Au2CO3 (P21/m)

This crystal was derived from Ag2CO3 (P21/m) by replacing Ag by Au.

How was it computed?
The geometry is from PBEsol (VASP, 520 eV cutoff) under symmetry constraints. Single-point runs followed with the hybrid HSE06 (VASP). Values from r2SCAN (VASP) follow a separate relaxation.

Computing times, on virtual CPUs of a shared Intel Xeon server
Method | k-points | One run
PBEsol (VASP) | 8×3×5 | 3.1 min on 1 CPU
r2SCAN (VASP) | 8×3×5 | 3.4 min on 2 CPUs
TASK (VASP) | 8×3×5 | 5.3 min on 1 CPU
sX-LDA (VASP) | 5×2×3 | 12 min on 16 CPUs
HSE06 (VASP) | 5×2×3 | 7.4 min on 16 CPUs
One run is the wall time to compute the 12-atom cell from scratch, at fixed geometry with those k-points, plus any analysis of its bands, orbitals and charges, which differs between methods.

The cell's proportions changed by 32% as it relaxed. The formation energy's elemental references include diamond-cubic C.

Where are the atoms?
The crystal is monoclinic (P21/m). Its primitive cell in POSCAR format:
Au2CO3
1.0
2.9965 0 -0.4008
0 9.3346 0
-0.721 0 5.929
C O Au
2 6 4
Direct
0.791 0.75 0.7638
0.209 0.25 0.2362
0.076 0.75 0.9762
0.924 0.25 0.0238
0.3461 0.1326 0.3425
0.6539 0.8674 0.6575
0.6539 0.6326 0.6575
0.3461 0.3674 0.3425
0.2622 0.5671 0.1851
0.7378 0.4329 0.8149
0.7378 0.0671 0.8149
0.2622 0.9329 0.1851

What does the calculation predict?
Property | Method and value
Band gap (eV) | PBEsol gives 0.32, HSE06 gives 1.58, r2SCAN gives 0.60
Formation energy (eV/atom) | PBEsol gives −0.499, r2SCAN gives −0.552
Volume per atom (Å³) | PBEsol gives 13.60, r2SCAN gives 13.73
Harmonic-mean electron mass (m_e) | PBEsol gives 0.912, r2SCAN gives 0.846

In PBEsol the gap is indirect; the valence edge is mainly Au d and O p. The machine-learned potential MACE-MPA-0 has no result, as it relaxes the parent to another structure.

What is known of its stability?
At 0 K, r2SCAN finds no imaginary vibration at the zone centre.